Relaxed structures: Mg3Zn2

In Mg3Zn2, a fraction x of the Zn atoms was replaced by Cd. Every composition used one cell of 10 atoms with 4 of these sites, and the atoms and the lattice relaxed.

Mg3Zn2 (Immm), relaxed in r2SCAN (our DFT code):
{"group": "Immm", "cell": {"a": 4.456, "b": 5.445, "c": 7.864}, "sites": [["Mg", "2a", 0, 0, 0], ["Mg", "4j", 0, 0.5, 0.1942], ["Zn", "4h", 0, 0.2263, 0.5]]}

Mg3Zn2 (started in Immm), relaxed in PBEsol (our DFT code) (doubtful: it relaxed to a cell whose proportions differ from the given one's by over 8%):
{"group": "C2/m", "cell": {"a": 7.019, "b": 7.846, "c": 4.444, "beta": 129.27}, "sites": [["Mg", "2a", 0, 0, 0], ["Mg", "4h", 0, 0.3053, 0.5], ["Zn", "4i", 0.2261, 0.5, 0.2262]]}

Mg3Zn2 (started in Immm), relaxed in HSEsol (our DFT code):
{"group": "C2/m", "cell": {"a": 7.049, "b": 7.872, "c": 4.476, "beta": 129.41}, "sites": [["Mg", "2a", 0, 0, 0], ["Mg", "4h", 0, 0.3066, 0.5], ["Zn", "4i", 0.2277, 0.5, 0.2278]]}

Mg3Zn2 (started in Immm), relaxed in HSE06 (our DFT code):
{"group": "C2/m", "cell": {"a": 7.121, "b": 7.934, "c": 4.52, "beta": 129.4}, "sites": [["Mg", "2a", 0, 0, 0], ["Mg", "4h", 0, 0.3069, 0.5], ["Zn", "4i", 0.2281, 0.5, 0.2282]]}

Mg6Zn3Cd (Cm), unstable to distortion according to a learned potential, relaxed in PBEsol (our DFT code) (doubtful: it relaxed to a cell whose proportions differ from the given one's by over 8%):
{"group": "Cm", "cell": {"a": 7.138, "b": 7.906, "c": 7.151, "beta": 101.36}, "sites": [["Cd", "2a", 0.3936, 0, 0.1047], ["Mg", "2a", 0.4946, 0, 0.5], ["Mg", "2a", 0.499, 0.5, 0.0059], ["Mg", "4b", 0.2446, 0.1933, 0.7406], ["Mg", "4b", 0.2545, 0.3063, 0.2614], ["Zn", "2a", 0.106, 0, 0.3931], ["Zn", "2a", 0.1272, 0.5, 0.8719], ["Zn", "2a", 0.3814, 0.5, 0.6203]]}

Mg6Zn3Cd (Cm), unstable to distortion according to a learned potential, relaxed in HSEsol (our DFT code):
{"group": "Cm", "cell": {"a": 7.162, "b": 7.933, "c": 7.166, "beta": 101.01}, "sites": [["Cd", "2a", 0.3915, 0, 0.107], ["Mg", "2a", 0.4956, 0, 0.5008], ["Mg", "2a", 0.4985, 0.5, 0.0046], ["Mg", "4b", 0.2454, 0.1923, 0.7414], ["Mg", "4b", 0.254, 0.3079, 0.2602], ["Zn", "2a", 0.108, 0, 0.3914], ["Zn", "2a", 0.1262, 0.5, 0.8731], ["Zn", "2a", 0.3815, 0.5, 0.6199]]}

Mg3ZnCd (Cm), relaxed in r2SCAN (our DFT code):
{"group": "Cm", "cell": {"a": 7.279, "b": 7.992, "c": 4.611, "beta": 129.23}, "sites": [["Cd", "2a", 0.2751, 0, 0.7748], ["Mg", "2a", 0.4878, 0.5, 0.988], ["Mg", "4b", 0.4988, 0.1915, 0.4984], ["Zn", "2a", 0.2395, 0.5, 0.2403]]}

Mg3ZnCd (Cm), relaxed in PBEsol (our DFT code) (doubtful: it relaxed to a cell whose proportions differ from the given one's by over 8%):
{"group": "Cm", "cell": {"a": 7.256, "b": 7.966, "c": 4.588, "beta": 129.15}, "sites": [["Cd", "2a", 0.2756, 0, 0.7753], ["Mg", "2a", 0.4882, 0.5, 0.9883], ["Mg", "4b", 0.4987, 0.1922, 0.4984], ["Zn", "2a", 0.2389, 0.5, 0.2396]]}

Mg3ZnCd (Cm), relaxed in HSEsol (our DFT code):
{"group": "Cm", "cell": {"a": 7.268, "b": 7.995, "c": 4.619, "beta": 129.41}, "sites": [["Cd", "2a", 0.2734, 0, 0.7731], ["Mg", "2a", 0.4891, 0.5, 0.9892], ["Mg", "4b", 0.4989, 0.1908, 0.4987], ["Zn", "2a", 0.2396, 0.5, 0.2402]]}

Mg3ZnCd (Cm), relaxed in HSE06 (our DFT code):
{"group": "Cm", "cell": {"a": 7.347, "b": 8.056, "c": 4.667, "beta": 129.38}, "sites": [["Cd", "2a", 0.2732, 0, 0.7729], ["Mg", "2a", 0.4889, 0.5, 0.989], ["Mg", "4b", 0.499, 0.1904, 0.4987], ["Zn", "2a", 0.24, 0.5, 0.2407]]}

Mg6ZnCd3 (Cm), unstable to distortion according to a learned potential, relaxed in PBEsol (our DFT code) (doubtful: it relaxed to a cell whose proportions differ from the given one's by over 8%):
{"group": "Cm", "cell": {"a": 7.395, "b": 7.989, "c": 7.397, "beta": 102.04}, "sites": [["Cd", "2a", 0.1179, 0.5, 0.8835], ["Cd", "2a", 0.3799, 0, 0.119], ["Cd", "2a", 0.3907, 0.5, 0.6112], ["Mg", "2a", 0.4955, 0, 0.5006], ["Mg", "2a", 0.4987, 0.5, 0.006], ["Mg", "4b", 0.2485, 0.1891, 0.7417], ["Mg", "4b", 0.2507, 0.3084, 0.258], ["Zn", "2a", 0.119, 0, 0.3802]]}

Mg6ZnCd3 (Cm), unstable to distortion according to a learned potential, relaxed in HSEsol (our DFT code):
{"group": "Cm", "cell": {"a": 7.39, "b": 8.036, "c": 7.383, "beta": 101.1}, "sites": [["Cd", "2a", 0.1182, 0.5, 0.883], ["Cd", "2a", 0.3781, 0, 0.1209], ["Cd", "2a", 0.39, 0.5, 0.6117], ["Mg", "2a", 0.4965, 0, 0.501], ["Mg", "2a", 0.4983, 0.5, 0.0049], ["Mg", "4b", 0.2488, 0.1879, 0.7427], ["Mg", "4b", 0.2504, 0.3101, 0.2571], ["Zn", "2a", 0.1205, 0, 0.3789]]}

Mg3Cd2 (C2/m), relaxed in r2SCAN (our DFT code):
{"group": "C2/m", "cell": {"a": 7.539, "b": 8.075, "c": 4.743, "beta": 128.91}, "sites": [["Cd", "4i", 0.2355, 0.5, 0.236], ["Mg", "2a", 0, 0, 0], ["Mg", "4h", 0, 0.3123, 0.5]]}

Mg3Cd2 (C2/m), relaxed in PBEsol (our DFT code) (doubtful: it relaxed to a cell whose proportions differ from the given one's by over 8%):
{"group": "C2/m", "cell": {"a": 7.517, "b": 8.016, "c": 4.702, "beta": 128.6}, "sites": [["Cd", "4i", 0.2343, 0.5, 0.2347], ["Mg", "2a", 0, 0, 0], ["Mg", "4h", 0, 0.3112, 0.5]]}

Mg3Cd2 (C2/m), relaxed in rMS-RPBEl (VASP):
{"group": "C2/m", "cell": {"a": 7.621, "b": 8.115, "c": 4.751, "beta": 128.4}, "sites": [["Cd", "4i", 0.2332, 0.5, 0.234], ["Mg", "2a", 0, 0, 0], ["Mg", "4h", 0, 0.3102, 0.5]]}

Mg3Cd2 (C2/m), relaxed in HSEsol (our DFT code):
{"group": "C2/m", "cell": {"a": 7.495, "b": 8.077, "c": 4.747, "beta": 129.29}, "sites": [["Cd", "4i", 0.2367, 0.5, 0.2371], ["Mg", "2a", 0, 0, 0], ["Mg", "4h", 0, 0.3128, 0.5]]}
